Crystal record: RbGdTe2 (R-3m)

This crystal was modelled from RbCeTe2 (R-3m) by replacing Ce by Gd.

Method
We optimised the atoms and lattice with plane-wave PBEsol in VASP, keeping the symmetry. We then ran the hybrid HSE06 (VASP) and LDA+U+SOC (VASP; U = 5 eV on Ce f, U = 6 eV on Gd f) on the result.

Computing times, on virtual CPUs of a shared AMD EPYC server
Method | k-points | One run
PBEsol (VASP) | 7×7×7 | 3.9 min on 6 CPUs
LDA+U+SOC (VASP) | 7×7×7 | 24 min on 4 CPUs
r2SCAN (VASP) | 7×7×7 | 6.4 min on 16 CPUs
M05-2X (VASP) | 4×4×4 | 11 min on 16 CPUs
HSE06 (VASP) | 4×4×4 | 10 min on 16 CPUs
One run is the wall time to compute the 4-atom cell from scratch, at fixed geometry with those k-points, plus any analysis of its bands, orbitals and charges, which differs between methods.

PBEsol: Without U the 4f levels lie too near the Fermi level. HSE06: An open 4f shell can settle in one of several states. LDA+U+SOC: An open 4f shell can settle in one of several states; the spins' axis needn't be the easy one; the orbital moments and any gap depend on which of an open shell's states the run finds, which needn't be the lowest. The spins were started parallel, and another order may lie lower.

Structure
The crystal is trigonal, R-3m (No. 166, hexagonal axes), with a = 4.489 Å, c = 25.199 Å. Its sites are Rb 3a (0, 0, 0); Te 6c (0, 0, 0.2340); Gd 3b (0, 0, 1/2).

Stability
At 0 K, PBEsol finds no imaginary vibration at the zone centre.

Properties
Property | Method and value
Band gap (eV) | PBEsol gives 0.74, HSE06 gives 1.70, LDA+U+SOC gives 0.63
Formation energy (eV/atom) | PBEsol gives −1.390
Spin moment per atom (μB) | PBEsol gives 1.75, HSE06 gives 1.75, LDA+U+SOC gives 1.74
Volume per atom (Å³) | PBEsol gives 36.65
Bulk modulus (GPa) | PBEsol gives 28
Harmonic-mean electron mass (m_e) | LDA+U+SOC gives 0.430

In PBEsol the valence edge is mainly Te p; the conduction edge is mainly Gd f. M05-2X typically makes a semiconductor's gap 2.1 eV too wide. The hybrid M05-2X in the program VASP disagrees on the band gap, giving 4.00 eV.